Relaxed structures: Ga5N2PSb2

Hydrostatic pressure was applied to Ga5N2PSb2. The atoms and the lattice relaxed at each pressure.

Ga5N2PSb2 (R3m), relaxed in BEEF-vdW (VASP):
{"group": "R3m", "cell": {"a": 3.842, "c": 48.663}, "sites": [["Ga", "3a", 0, 0, 0.1831], ["Ga", "3a", 0, 0, 0.4157], ["Ga", "3a", 0, 0, 0.5995], ["Ga", "3a", 0, 0, 0.7988], ["Ga", "3a", 0, 0, 0.9985], ["N", "3a", 0, 0, 0.1435], ["N", "3a", 0, 0, 0.7584], ["P", "3a", 0, 0, 0.9498], ["Sb", "3a", 0, 0, 0.3585], ["Sb", "3a", 0, 0, 0.5442]]}

Ga5N2PSb2 (R3m), at 2.5 GPa, relaxed in r2SCAN (VASP):
{"group": "R3m", "cell": {"a": 3.734, "c": 47.277}, "sites": [["Ga", "3a", 0, 0, 0.1832], ["Ga", "3a", 0, 0, 0.4157], ["Ga", "3a", 0, 0, 0.5992], ["Ga", "3a", 0, 0, 0.799], ["Ga", "3a", 0, 0, 0.9988], ["N", "3a", 0, 0, 0.1428], ["N", "3a", 0, 0, 0.7581], ["P", "3a", 0, 0, 0.9499], ["Sb", "3a", 0, 0, 0.3591], ["Sb", "3a", 0, 0, 0.5441]]}

Ga5N2PSb2 (R3m), at 2.5 GPa, relaxed in PBEsol (VASP):
{"group": "R3m", "cell": {"a": 3.7, "c": 47.481}, "sites": [["Ga", "3a", 0, 0, 0.1825], ["Ga", "3a", 0, 0, 0.416], ["Ga", "3a", 0, 0, 0.5992], ["Ga", "3a", 0, 0, 0.7989], ["Ga", "3a", 0, 0, 0.9986], ["N", "3a", 0, 0, 0.1425], ["N", "3a", 0, 0, 0.7581], ["P", "3a", 0, 0, 0.9501], ["Sb", "3a", 0, 0, 0.3596], ["Sb", "3a", 0, 0, 0.5444]]}

Ga5N2PSb2 (R3m), at 2.5 GPa, relaxed in BEEF-vdW (VASP):
{"group": "R3m", "cell": {"a": 3.788, "c": 48.184}, "sites": [["Ga", "3a", 0, 0, 0.0014], ["Ga", "3a", 0, 0, 0.2011], ["Ga", "3a", 0, 0, 0.4005], ["Ga", "3a", 0, 0, 0.5843], ["Ga", "3a", 0, 0, 0.817], ["N", "3a", 0, 0, 0.2418], ["N", "3a", 0, 0, 0.8569], ["P", "3a", 0, 0, 0.0501], ["Sb", "3a", 0, 0, 0.4557], ["Sb", "3a", 0, 0, 0.6411]]}

Ga5N2PSb2 (R3m), at 5 GPa, relaxed in r2SCAN (VASP):
{"group": "R3m", "cell": {"a": 3.696, "c": 46.973}, "sites": [["Ga", "3a", 0, 0, 0.0012], ["Ga", "3a", 0, 0, 0.201], ["Ga", "3a", 0, 0, 0.4008], ["Ga", "3a", 0, 0, 0.5842], ["Ga", "3a", 0, 0, 0.817], ["N", "3a", 0, 0, 0.242], ["N", "3a", 0, 0, 0.8575], ["P", "3a", 0, 0, 0.05], ["Sb", "3a", 0, 0, 0.4557], ["Sb", "3a", 0, 0, 0.6406]]}

Ga5N2PSb2 (R3m), at 5 GPa, relaxed in PBEsol (VASP):
{"group": "R3m", "cell": {"a": 3.638, "c": 47.504}, "sites": [["Ga", "3a", 0, 0, 0.0017], ["Ga", "3a", 0, 0, 0.2011], ["Ga", "3a", 0, 0, 0.4011], ["Ga", "3a", 0, 0, 0.5839], ["Ga", "3a", 0, 0, 0.818], ["N", "3a", 0, 0, 0.2418], ["N", "3a", 0, 0, 0.8578], ["P", "3a", 0, 0, 0.0497], ["Sb", "3a", 0, 0, 0.4552], ["Sb", "3a", 0, 0, 0.6396]]}

Ga5N2PSb2 (R3m), at 5 GPa, relaxed in BEEF-vdW (VASP):
{"group": "R3m", "cell": {"a": 3.742, "c": 47.792}, "sites": [["Ga", "3a", 0, 0, 0.1828], ["Ga", "3a", 0, 0, 0.4157], ["Ga", "3a", 0, 0, 0.5994], ["Ga", "3a", 0, 0, 0.7989], ["Ga", "3a", 0, 0, 0.9986], ["N", "3a", 0, 0, 0.1428], ["N", "3a", 0, 0, 0.758], ["P", "3a", 0, 0, 0.95], ["Sb", "3a", 0, 0, 0.3593], ["Sb", "3a", 0, 0, 0.5445]]}

Ga5N2PSb2 (R3m), at 7.5 GPa, relaxed in r2SCAN (VASP):
{"group": "R3m", "cell": {"a": 3.142, "c": 59.64}, "sites": [["Ga", "3a", 0, 0, 0.006], ["Ga", "3a", 0, 0, 0.2054], ["Ga", "3a", 0, 0, 0.4048], ["Ga", "3a", 0, 0, 0.5823], ["Ga", "3a", 0, 0, 0.8285], ["N", "3a", 0, 0, 0.2378], ["N", "3a", 0, 0, 0.8615], ["P", "3a", 0, 0, 0.0478], ["Sb", "3a", 0, 0, 0.449], ["Sb", "3a", 0, 0, 0.6268]]}

Ga5N2PSb2 (R3m), at 7.5 GPa, relaxed in PBEsol (VASP):
{"group": "R3m", "cell": {"a": 3.109, "c": 59.329}, "sites": [["Ga", "3a", 0, 0, 0.172], ["Ga", "3a", 0, 0, 0.4175], ["Ga", "3a", 0, 0, 0.5943], ["Ga", "3a", 0, 0, 0.7948], ["Ga", "3a", 0, 0, 0.9946], ["N", "3a", 0, 0, 0.1389], ["N", "3a", 0, 0, 0.7623], ["P", "3a", 0, 0, 0.953], ["Sb", "3a", 0, 0, 0.3729], ["Sb", "3a", 0, 0, 0.5497]]}

Ga5N2PSb2 (R3m), at 7.5 GPa, relaxed in BEEF-vdW (VASP):
{"group": "R3m", "cell": {"a": 3.168, "c": 60.597}, "sites": [["Ga", "3a", 0, 0, 0.1714], ["Ga", "3a", 0, 0, 0.4177], ["Ga", "3a", 0, 0, 0.5946], ["Ga", "3a", 0, 0, 0.7945], ["Ga", "3a", 0, 0, 0.9947], ["N", "3a", 0, 0, 0.1384], ["N", "3a", 0, 0, 0.7623], ["P", "3a", 0, 0, 0.9524], ["Sb", "3a", 0, 0, 0.3734], ["Sb", "3a", 0, 0, 0.5506]]}

Ga5N2PSb2 (R3m), at 10 GPa, relaxed in r2SCAN (VASP):
{"group": "R3m", "cell": {"a": 3.117, "c": 59.117}, "sites": [["Ga", "3a", 0, 0, 0.1719], ["Ga", "3a", 0, 0, 0.4174], ["Ga", "3a", 0, 0, 0.595], ["Ga", "3a", 0, 0, 0.7947], ["Ga", "3a", 0, 0, 0.9941], ["N", "3a", 0, 0, 0.1388], ["N", "3a", 0, 0, 0.7622], ["P", "3a", 0, 0, 0.9525], ["Sb", "3a", 0, 0, 0.3728], ["Sb", "3a", 0, 0, 0.5506]]}

Ga5N2PSb2 (R3m), at 10 GPa, relaxed in PBEsol (VASP):
{"group": "R3m", "cell": {"a": 3.085, "c": 58.877}, "sites": [["Ga", "3a", 0, 0, 0.1723], ["Ga", "3a", 0, 0, 0.4173], ["Ga", "3a", 0, 0, 0.5942], ["Ga", "3a", 0, 0, 0.7948], ["Ga", "3a", 0, 0, 0.9946], ["N", "3a", 0, 0, 0.1392], ["N", "3a", 0, 0, 0.7623], ["P", "3a", 0, 0, 0.9533], ["Sb", "3a", 0, 0, 0.3726], ["Sb", "3a", 0, 0, 0.5495]]}

Ga5N2PSb2 (R3m), at 10 GPa, relaxed in BEEF-vdW (VASP):
{"group": "R3m", "cell": {"a": 3.14, "c": 59.996}, "sites": [["Ga", "3a", 0, 0, 0.1719], ["Ga", "3a", 0, 0, 0.4175], ["Ga", "3a", 0, 0, 0.5944], ["Ga", "3a", 0, 0, 0.7947], ["Ga", "3a", 0, 0, 0.9946], ["N", "3a", 0, 0, 0.1388], ["N", "3a", 0, 0, 0.7623], ["P", "3a", 0, 0, 0.9527], ["Sb", "3a", 0, 0, 0.373], ["Sb", "3a", 0, 0, 0.5501]]}
